Relaxed structures: MnAl

Biaxial strain was applied to MnAl in the (001) plane. Positive strain is tensile. The atoms and the rest of the lattice relaxed, so that the only stress is the imposed one.

MnAl (Pm-3m), spin-polarized, relaxed in PBEsol (VASP):
{"group": "Pm-3m", "cell": {"a": 2.915}, "sites": [["Al", "1b", 0.5, 0.5, 0.5], ["Mn", "1a", 0, 0, 0]]}

MnAl (Pm-3m), spin-polarized, relaxed in MS1 (VASP) (doubtful):
{"group": "Pm-3m", "cell": {"a": 3.014}, "sites": [["Al", "1b", 0.5, 0.5, 0.5], ["Mn", "1a", 0, 0, 0]]}

MnAl (Pm-3m), +0.8% biaxial strain in the (001) plane, spin-polarized, relaxed in PBEsol (VASP):
{"group": "P4/mmm", "cell": {"a": 2.938, "c": 2.865}, "sites": [["Al", "1d", 0.5, 0.5, 0.5], ["Mn", "1a", 0, 0, 0]]}

MnAl (Pm-3m), +0.8% biaxial strain in the (001) plane, spin-polarized, relaxed in LDA (GPAW):
{"group": "P4/mmm", "cell": {"a": 2.907, "c": 2.837}, "sites": [["Al", "1d", 0.5, 0.5, 0.5], ["Mn", "1a", 0, 0, 0]]}

MnAl (Pm-3m), +0.8% biaxial strain in the (001) plane, spin-polarized, relaxed in r2SCAN (our DFT code) (doubtful):
{"group": "P4/mmm", "cell": {"a": 3.05, "c": 2.996}, "sites": [["Al", "1d", 0.5, 0.5, 0.5], ["Mn", "1a", 0, 0, 0]]}

MnAl (Pm-3m), +0.8% biaxial strain in the (001) plane, spin-polarized, relaxed in MS1 (VASP) (doubtful):
{"group": "P4/mmm", "cell": {"a": 2.962, "c": 3.117}, "sites": [["Al", "1d", 0.5, 0.5, 0.5], ["Mn", "1a", 0, 0, 0]]}

MnAl (Pm-3m), +0.8% biaxial strain in the (001) plane, spin-polarized, relaxed in HSE06 (our DFT code) (doubtful):
{"group": "P4/mmm", "cell": {"a": 3.126, "c": 3.063}, "sites": [["Al", "1d", 0.5, 0.5, 0.5], ["Mn", "1a", 0, 0, 0]]}

MnAl (Pm-3m), +1.6% biaxial strain in the (001) plane, spin-polarized, relaxed in PBEsol (VASP):
{"group": "P4/mmm", "cell": {"a": 2.961, "c": 2.831}, "sites": [["Al", "1d", 0.5, 0.5, 0.5], ["Mn", "1a", 0, 0, 0]]}

MnAl (Pm-3m), +1.6% biaxial strain in the (001) plane, spin-polarized, relaxed in LDA (GPAW):
{"group": "P4/mmm", "cell": {"a": 2.93, "c": 2.801}, "sites": [["Al", "1d", 0.5, 0.5, 0.5], ["Mn", "1a", 0, 0, 0]]}

MnAl (Pm-3m), +1.6% biaxial strain in the (001) plane, spin-polarized, relaxed in r2SCAN (our DFT code) (doubtful):
{"group": "P4/mmm", "cell": {"a": 3.074, "c": 2.967}, "sites": [["Al", "1d", 0.5, 0.5, 0.5], ["Mn", "1a", 0, 0, 0]]}

MnAl (Pm-3m), +1.6% biaxial strain in the (001) plane, spin-polarized, relaxed in MS1 (VASP) (doubtful):
{"group": "P4/mmm", "cell": {"a": 2.986, "c": 2.881}, "sites": [["Al", "1d", 0.5, 0.5, 0.5], ["Mn", "1a", 0, 0, 0]]}

MnAl (Pm-3m), +1.6% biaxial strain in the (001) plane, spin-polarized, relaxed in HSE06 (our DFT code) (doubtful):
{"group": "P4/mmm", "cell": {"a": 3.151, "c": 3.036}, "sites": [["Al", "1d", 0.5, 0.5, 0.5], ["Mn", "1a", 0, 0, 0]]}

MnAl (Pm-3m), +2.4% biaxial strain in the (001) plane, spin-polarized, relaxed in PBEsol (VASP):
{"group": "P4/mmm", "cell": {"a": 2.984, "c": 2.806}, "sites": [["Al", "1d", 0.5, 0.5, 0.5], ["Mn", "1a", 0, 0, 0]]}

MnAl (Pm-3m), +2.4% biaxial strain in the (001) plane, spin-polarized, relaxed in LDA (GPAW):
{"group": "P4/mmm", "cell": {"a": 2.954, "c": 2.777}, "sites": [["Al", "1d", 0.5, 0.5, 0.5], ["Mn", "1a", 0, 0, 0]]}

MnAl (Pm-3m), +2.4% biaxial strain in the (001) plane, spin-polarized, relaxed in r2SCAN (our DFT code) (doubtful):
{"group": "P4/mmm", "cell": {"a": 3.099, "c": 2.939}, "sites": [["Al", "1d", 0.5, 0.5, 0.5], ["Mn", "1a", 0, 0, 0]]}

MnAl (Pm-3m), +2.4% biaxial strain in the (001) plane, spin-polarized, relaxed in MS1 (VASP) (doubtful):
{"group": "P4/mmm", "cell": {"a": 3.009, "c": 2.837}, "sites": [["Al", "1d", 0.5, 0.5, 0.5], ["Mn", "1a", 0, 0, 0]]}

MnAl (Pm-3m), +2.4% biaxial strain in the (001) plane, spin-polarized, relaxed in HSE06 (our DFT code) (doubtful):
{"group": "P4/mmm", "cell": {"a": 3.176, "c": 2.986}, "sites": [["Al", "1d", 0.5, 0.5, 0.5], ["Mn", "1a", 0, 0, 0]]}

MnAl (Pm-3m), +2.4% biaxial strain in the (001) plane, other dimensions held, spin-polarized, relaxed in PBEsol (VASP):
{"group": "P4/mmm", "cell": {"a": 2.984, "c": 2.915}, "sites": [["Al", "1d", 0.5, 0.5, 0.5], ["Mn", "1a", 0, 0, 0]]}

MnAl (Pm-3m), +2.4% biaxial strain in the (001) plane, other dimensions held, spin-polarized, relaxed in LDA (GPAW):
{"group": "P4/mmm", "cell": {"a": 2.954, "c": 2.884}, "sites": [["Al", "1d", 0.5, 0.5, 0.5], ["Mn", "1a", 0, 0, 0]]}

MnAl (Pm-3m), +2.4% biaxial strain in the (001) plane, other dimensions held, spin-polarized, relaxed in r2SCAN (our DFT code) (doubtful):
{"group": "P4/mmm", "cell": {"a": 3.099, "c": 3.026}, "sites": [["Al", "1d", 0.5, 0.5, 0.5], ["Mn", "1a", 0, 0, 0]]}

MnAl (Pm-3m), +2.4% biaxial strain in the (001) plane, other dimensions held, spin-polarized, relaxed in MS1 (VASP) (doubtful):
{"group": "P4/mmm", "cell": {"a": 3.009, "c": 2.939}, "sites": [["Al", "1d", 0.5, 0.5, 0.5], ["Mn", "1a", 0, 0, 0]]}

MnAl (Pm-3m), +2.4% biaxial strain in the (001) plane, other dimensions held, spin-polarized, relaxed in HSE06 (our DFT code) (doubtful):
{"group": "P4/mmm", "cell": {"a": 3.176, "c": 3.101}, "sites": [["Al", "1d", 0.5, 0.5, 0.5], ["Mn", "1a", 0, 0, 0]]}
